Relaxed structures: OsSi

In OsSi, a fraction x of the Os atoms was replaced by Ru. Every composition used one cell of 8 atoms with 4 of these sites, and the atoms and the lattice relaxed.

RuOs3Si4 (Im-3m), relaxed in LDA (ABINIT):
{"group": "Im-3m", "cell": {"a": 5.824}, "sites": [["Os", "6b", 0, 0, 0.5], ["Ru", "2a", 0, 0, 0], ["Si", "8c", 0.25, 0.25, 0.25]]}

RuOsSi2 (P4/mmm), relaxed in PBEsol (VASP):
{"group": "P4/mmm", "cell": {"a": 4.136, "c": 2.927}, "sites": [["Os", "1c", 0.5, 0.5, 0], ["Ru", "1a", 0, 0, 0], ["Si", "2e", 0, 0.5, 0.5]]}

RuOsSi2 (P4/mmm), relaxed in LDA (ABINIT):
{"group": "P4/mmm", "cell": {"a": 4.109, "c": 2.908}, "sites": [["Os", "1c", 0.5, 0.5, 0], ["Ru", "1a", 0, 0, 0], ["Si", "2e", 0, 0.5, 0.5]]}

Ru3OsSi4 (Im-3m), relaxed in LDA (ABINIT):
{"group": "Im-3m", "cell": {"a": 5.801}, "sites": [["Os", "2a", 0, 0, 0], ["Ru", "6b", 0, 0, 0.5], ["Si", "8c", 0.25, 0.25, 0.25]]}
